Relaxed structures: Sr2ZnO3

In Sr2ZnO3, one O atom in 15 (next to 1 Zn) was replaced by N, P or S. All runs used one cell of 30 atoms, in which the atoms and the lattice relaxed.

Sr2ZnO3 (Immm), relaxed in r2SCAN+D4:
{"group": "Immm", "cell": {"a": 3.465, "b": 3.968, "c": 12.92}, "sites": [["O", "2d", 0, 0.5, 0], ["O", "4i", 0, 0, 0.1572], ["Sr", "4i", 0, 0, 0.35], ["Zn", "2a", 0, 0, 0]]}

N substituting for O (next to 1 Zn) in Sr2ZnO3 (Immm), 1 in 15, spin-polarized, relaxed in HSE06:
30
Lattice="6.9933 3.9971 0 5.247 -2.0021 -6.4809 -5.247 2.0021 -6.4809" pbc="T T T"
Zn 0.016 0.01 -12.953
Sr 1.707 2.048 -11.005
Sr 5.266 2.051 -11.037
O 6.947 4.013 -10.933
O 5.242 1.965 -8.578
O 8.747 2.029 -8.578
O -1.75 2.001 -8.47
O 1.75 1.978 -8.494
Sr 3.497 -0.001 -8.399
Sr 3.499 3.964 -8.403
Sr 7.003 3.968 -8.434
O 1.761 -0.027 -6.471
O 5.234 0.024 -6.471
O 8.716 0.106 -6.472
Zn -1.75 2.001 -6.541
Zn 1.732 1.99 -6.472
Zn 5.25 1.97 -6.479
Zn 8.738 2.025 -6.479
O 5.272 3.888 -6.472
O 1.747 3.999 -6.479
N -1.75 2.001 -4.61
Sr 3.475 3.945 -4.556
Sr 3.497 -0.001 -4.504
O 1.794 1.984 -4.453
Sr 7.034 3.949 -4.524
O 5.257 1.97 -4.376
O 8.731 2.024 -4.376
O -0.002 0.021 -2.013
Sr 1.739 2.028 -1.953
Sr 5.242 2.032 -1.922

N substituting for O (next to 1 Zn) in Sr2ZnO3 (Immm), 1 in 15, spin-polarized, relaxed in PBEsol:
30
Lattice="6.935 3.9964 0 5.2026 -2.0005 -6.4016 -5.2026 2.0005 -6.4016" pbc="T T T"
Zn 0.018 0.008 -12.792
Sr 1.71 2.035 -10.88
Sr 5.213 2.04 -10.912
O 6.887 4.012 -10.79
O 5.193 1.966 -8.469
O 8.678 2.028 -8.469
O -1.735 2 -8.357
O 1.734 1.981 -8.396
Sr 3.468 -0.001 -8.313
Sr 3.469 3.969 -8.292
Sr 6.942 3.976 -8.321
O 1.744 -0.021 -6.396
O 5.192 0.019 -6.396
O 8.642 0.124 -6.399
Zn -1.735 2 -6.439
Zn 1.716 1.991 -6.39
Zn 5.206 1.958 -6.4
Zn 8.665 2.036 -6.4
O 5.229 3.871 -6.399
O 1.733 3.998 -6.401
N -1.735 2 -4.552
Sr 3.468 -0.001 -4.456
Sr 3.456 3.955 -4.51
Sr 6.959 3.961 -4.479
O 1.782 1.983 -4.389
O 5.206 1.964 -4.325
O 8.665 2.03 -4.325
O 0 0.017 -1.994
Sr 1.727 2.019 -1.919
Sr 5.2 2.026 -1.89

N substituting for O (next to 1 Zn) in Sr2ZnO3 (Immm), 1 in 15, spin-polarized, relaxed in r2SCAN:
30
Lattice="6.987 3.9978 0 5.242 -2.002 -6.4735 -5.242 2.002 -6.4735" pbc="T T T"
Zn 0.018 0.01 -12.938
Sr 1.709 2.048 -10.997
Sr 5.26 2.051 -11.032
O -0.041 0.016 -10.923
O 5.234 1.966 -8.57
O 8.741 2.029 -8.57
O -1.748 2.001 -8.452
O 1.746 1.978 -8.482
Sr 3.494 -0.001 -8.388
Sr 3.496 3.965 -8.385
Sr 6.995 3.969 -8.418
O 1.761 -0.028 -6.464
O 5.227 0.025 -6.464
O 8.705 0.116 -6.464
Zn -1.748 2.001 -6.533
Zn 1.729 1.99 -6.464
Zn 5.245 1.966 -6.471
Zn 8.73 2.029 -6.471
O 5.271 3.88 -6.464
O 1.746 4 -6.472
N -1.748 2.001 -4.624
Sr 3.474 3.946 -4.558
Sr 3.494 -0.001 -4.503
Sr 7.025 3.949 -4.524
O 1.788 1.983 -4.45
O 5.249 1.968 -4.368
O 8.727 2.027 -4.368
O 0 0.022 -2.008
Sr 1.738 2.028 -1.945
Sr 5.238 2.032 -1.911

N substituting for O (next to 1 Zn) in Sr2ZnO3 (Immm), 1 in 15, spin-polarized, relaxed in r2SCAN+D4:
30
Lattice="6.9598 3.9892 0 5.2215 -1.9975 -6.4618 -5.2215 1.9975 -6.4618" pbc="T T T"
Zn 0.018 0.01 -12.914
Sr 1.703 2.042 -10.977
Sr 5.239 2.046 -11.01
O -0.039 0.015 -10.901
O 5.214 1.962 -8.554
O 8.707 2.025 -8.554
O 1.738 1.975 -8.469
Sr 3.481 -0.001 -8.374
O -1.741 1.996 -8.439
Sr 3.482 3.958 -8.371
Sr 6.968 3.961 -8.403
O 1.754 -0.026 -6.452
O 5.207 0.023 -6.452
O 8.671 0.114 -6.452
Zn -1.741 1.996 -6.52
Zn 1.721 1.986 -6.453
Zn 5.225 1.962 -6.46
Zn 8.696 2.025 -6.46
O 5.25 3.873 -6.452
O 1.739 3.991 -6.46
N -1.741 1.996 -4.611
Sr 3.481 -0.001 -4.495
Sr 3.46 3.939 -4.549
Sr 6.996 3.942 -4.515
O 1.779 1.98 -4.439
O 5.227 1.965 -4.361
O 8.694 2.022 -4.361
O 0.001 0.02 -2.007
Sr 1.732 2.023 -1.942
Sr 5.217 2.026 -1.909

P substituting for O (next to 1 Zn) in Sr2ZnO3 (Immm), 1 in 15, spin-polarized, relaxed in HSE06:
30
Lattice="7.0586 4.072 0 5.3164 -2.0748 -6.5462 -5.3164 2.0748 -6.5462" pbc="T T T"
Sr 5.321 2.312 -11.154
O -0.126 0.126 -11.077
Sr 1.629 2.245 -11.088
O 5.327 2.003 -8.72
O 8.808 2.038 -8.72
O -1.778 2.059 -8.685
Sr 7.121 4.034 -8.566
O 1.727 2.007 -8.458
Sr 3.512 3.993 -8.435
Sr 3.538 -0.016 -8.311
Zn -1.778 2.059 -6.851
O 8.791 0.147 -6.573
Zn 5.356 2.013 -6.637
Zn 8.779 2.028 -6.637
O 5.344 3.894 -6.573
O 1.766 -0.143 -6.523
O 5.311 0.112 -6.523
Zn 1.654 2.039 -6.482
Zn -5.21 2.08 -6.482
O 1.751 4.095 -6.483
P -1.778 2.059 -4.677
Sr 3.538 -0.016 -4.573
Sr 3.498 3.804 -4.608
O 1.886 1.918 -4.531
Sr 7.19 3.871 -4.542
O 5.347 2.04 -4.329
O 8.788 2.001 -4.329
Sr 1.698 2.082 -2.019
O 0.033 0.036 -1.912
Sr 5.307 2.123 -1.889

P substituting for O (next to 1 Zn) in Sr2ZnO3 (Immm), 1 in 15, spin-polarized, relaxed in PBEsol:
30
Lattice="6.9989 4.0548 0 5.2692 -2.0621 -6.4763 -5.2692 2.0621 -6.4763" pbc="T T T"
Sr 1.627 2.22 -10.968
Sr 5.283 2.288 -11.044
O -0.106 0.11 -10.943
O -1.762 2.048 -8.608
O 5.268 2 -8.616
O 8.746 2.026 -8.616
Sr 7.056 4.022 -8.46
O 1.711 2.007 -8.396
Sr 3.487 3.976 -8.34
Sr 3.507 -0.014 -8.225
Zn -1.762 2.048 -6.778
O 1.743 -0.115 -6.457
O 5.272 0.087 -6.457
O 8.704 0.148 -6.491
Zn 5.318 1.996 -6.534
Zn 8.696 2.031 -6.534
O 5.31 3.878 -6.491
Zn 1.624 2.026 -6.419
Zn -5.148 2.07 -6.419
O 1.738 4.076 -6.431
P -1.762 2.048 -4.626
Sr 3.462 3.801 -4.567
Sr 3.507 -0.014 -4.538
O 1.852 1.925 -4.467
Sr 7.117 3.869 -4.492
O 5.285 2.019 -4.302
O 8.729 2.008 -4.302
Sr 1.689 2.067 -1.983
O 0.034 0.028 -1.92
Sr 5.258 2.113 -1.864

P substituting for O (next to 1 Zn) in Sr2ZnO3 (Immm), 1 in 15, spin-polarized, relaxed in r2SCAN:
30
Lattice="7.0543 4.0724 0 5.311 -2.0713 -6.5358 -5.311 2.0713 -6.5358" pbc="T T T"
O -0.107 0.117 -11.062
Sr 1.635 2.238 -11.073
Sr 5.325 2.302 -11.144
O 5.317 2.006 -8.699
O 8.808 2.038 -8.699
O -1.776 2.057 -8.663
O 1.724 2.011 -8.453
Sr 7.111 4.035 -8.541
Sr 3.514 3.996 -8.416
Sr 3.535 -0.014 -8.299
Zn -1.776 2.057 -6.832
O 8.774 0.158 -6.56
Zn 5.355 2.007 -6.611
Zn 8.77 2.037 -6.611
O 5.351 3.886 -6.56
O 1.761 -0.132 -6.514
O 5.31 0.104 -6.514
Zn 1.652 2.036 -6.478
Zn -5.203 2.078 -6.478
O 1.751 4.093 -6.483
P -1.776 2.057 -4.675
Sr 3.535 -0.014 -4.573
Sr 3.489 3.813 -4.608
O 1.866 1.926 -4.526
Sr 7.179 3.878 -4.537
O 5.328 2.032 -4.331
O 8.797 2.012 -4.331
Sr 1.703 2.081 -2.005
O 0.035 0.033 -1.917
Sr 5.299 2.12 -1.88

P substituting for O (next to 1 Zn) in Sr2ZnO3 (Immm), 1 in 15, spin-polarized, relaxed in r2SCAN+D4:
30
Lattice="7.0277 4.0614 0 5.2897 -2.0635 -6.5211 -5.2897 2.0635 -6.5211" pbc="T T T"
Sr 5.309 2.291 -11.118
O -0.102 0.111 -11.032
Sr 1.63 2.228 -11.045
O 5.293 1.999 -8.676
O 8.778 2.037 -8.676
O -1.768 2.05 -8.647
Sr 7.083 4.026 -8.521
O 1.717 2.007 -8.441
Sr 3.502 3.984 -8.399
Sr 3.521 -0.013 -8.281
Zn -1.768 2.05 -6.816
Zn 5.334 2.001 -6.59
Zn 8.737 2.035 -6.59
O 1.752 -0.122 -6.499
O 5.291 0.096 -6.499
O 8.741 0.157 -6.545
Zn 1.642 2.028 -6.465
Zn -5.179 2.073 -6.465
O 5.33 3.879 -6.545
O 1.746 4.081 -6.473
P -1.768 2.05 -4.661
Sr 3.521 -0.013 -4.563
Sr 3.472 3.808 -4.597
O 1.855 1.926 -4.511
Sr 7.151 3.871 -4.524
O 5.304 2.027 -4.327
O 8.767 2.008 -4.327
Sr 1.698 2.073 -2
O 0.036 0.03 -1.92
Sr 5.279 2.115 -1.878

S substituting for O (next to 1 Zn) in Sr2ZnO3 (Immm), 1 in 15, relaxed in HSE06:
30
Lattice="7.0371 4.0477 0 5.2884 -2.0422 -6.5497 -5.2884 2.0422 -6.5497" pbc="T T T"
Zn 0.066 0.009 -13.059
Sr 5.307 2.222 -11.154
O -0.07 0.089 -11.085
Sr 1.663 2.181 -11.112
O 5.313 2.001 -8.688
O 8.769 2.032 -8.688
O -1.766 2.035 -8.646
Sr 7.086 4.01 -8.561
O 1.718 2.01 -8.495
Sr 3.513 3.985 -8.472
Sr 3.523 -0.007 -8.311
Zn -1.766 2.035 -6.76
O 8.769 0.086 -6.624
Zn 5.323 2.03 -6.607
Zn 8.759 2.003 -6.607
O 5.314 3.947 -6.624
O 1.761 -0.106 -6.524
O 5.285 0.091 -6.524
Zn 1.691 2.018 -6.51
O 1.753 4.059 -6.507
Sr 3.523 -0.007 -4.567
Sr 3.488 3.853 -4.604
Sr 7.131 3.894 -4.562
O 1.827 1.938 -4.535
S -1.766 2.035 -4.521
O 5.308 2.041 -4.408
O 8.775 1.992 -4.408
Sr 1.708 2.065 -2.012
O 0.039 0.018 -1.945
Sr 5.281 2.09 -1.923

S substituting for O (next to 1 Zn) in Sr2ZnO3 (Immm), 1 in 15, relaxed in PBEsol:
30
Lattice="6.9768 4.0341 0 5.243 -2.0352 -6.4858 -5.243 2.0352 -6.4858" pbc="T T T"
Sr 5.262 2.211 -11.057
O -0.055 0.083 -10.971
Sr 1.657 2.173 -11.008
O -1.75 2.028 -8.565
O 5.263 1.996 -8.612
O 8.699 2.024 -8.612
Sr 7.026 3.996 -8.472
O 1.704 2.001 -8.428
Sr 3.486 3.971 -8.382
Sr 3.493 -0.007 -8.225
Zn -1.75 2.028 -6.687
O 1.742 -0.099 -6.459
O 5.243 0.085 -6.459
O 8.683 0.087 -6.546
Zn -5.171 2.046 -6.451
Zn 1.67 2.01 -6.451
Zn 5.284 2.02 -6.535
Zn 8.678 2 -6.535
O 5.279 3.932 -6.546
O 1.738 4.045 -6.457
Sr 3.457 3.843 -4.571
Sr 3.493 -0.007 -4.529
O 1.797 1.937 -4.485
S -1.75 2.028 -4.472
Sr 7.062 3.882 -4.522
O 5.252 2.03 -4.356
O 8.709 1.99 -4.356
Sr 1.693 2.059 -1.986
O 0.039 0.02 -1.942
Sr 5.233 2.084 -1.896

S substituting for O (next to 1 Zn) in Sr2ZnO3 (Immm), 1 in 15, relaxed in r2SCAN:
30
Lattice="7.0321 4.0489 0 5.2839 -2.0416 -6.5419 -5.2839 2.0416 -6.5419" pbc="T T T"
O -0.054 0.086 -11.078
Sr 1.666 2.182 -11.105
Sr 5.307 2.22 -11.15
O 5.306 2.004 -8.679
O 8.766 2.031 -8.679
O -1.764 2.035 -8.625
O 1.716 2.008 -8.486
Sr 3.513 3.987 -8.455
Sr 7.08 4.011 -8.545
Sr 3.52 -0.007 -8.298
Zn -1.764 2.035 -6.743
O 8.753 0.093 -6.609
Zn 5.322 2.029 -6.597
Zn 8.75 2.006 -6.597
O 5.319 3.942 -6.609
O 1.756 -0.107 -6.516
O 5.284 0.093 -6.516
Zn 1.687 2.017 -6.506
Zn -5.215 2.052 -6.506
O 1.752 4.059 -6.509
Sr 3.52 -0.007 -4.568
Sr 3.481 3.857 -4.608
Sr 7.122 3.894 -4.563
O 1.81 1.942 -4.536
S -1.764 2.035 -4.517
O 5.293 2.038 -4.398
O 8.78 1.997 -4.398
Sr 1.708 2.065 -2.003
O 0.04 0.02 -1.944
Sr 5.275 2.09 -1.914

S substituting for O (next to 1 Zn) in Sr2ZnO3 (Immm), 1 in 15, relaxed in r2SCAN+D4:
30
Lattice="7.0053 4.0385 0 5.2634 -2.0357 -6.5273 -5.2634 2.0357 -6.5273" pbc="T T T"
Sr 1.66 2.174 -11.078
Sr 5.29 2.211 -11.124
O -0.05 0.082 -11.05
O 5.284 1.999 -8.656
O 8.734 2.026 -8.656
O -1.757 2.029 -8.61
O 1.708 2.005 -8.473
Sr 7.052 4.003 -8.526
Sr 3.5 3.976 -8.439
Sr 3.506 -0.007 -8.279
Zn -1.757 2.029 -6.727
O 8.72 0.088 -6.594
Zn 5.302 2.024 -6.578
Zn 8.717 2.001 -6.578
O 5.298 3.937 -6.594
O 1.748 -0.1 -6.501
O 5.265 0.087 -6.501
Zn -5.192 2.047 -6.493
Zn 1.678 2.011 -6.493
O 1.746 4.048 -6.497
Sr 3.506 -0.007 -4.558
Sr 3.465 3.85 -4.597
Sr 7.094 3.887 -4.55
O 1.799 1.94 -4.522
S -1.757 2.029 -4.502
O 5.27 2.033 -4.394
O 8.749 1.992 -4.394
Sr 1.703 2.058 -1.999
O 0.041 0.018 -1.945
Sr 5.255 2.085 -1.912
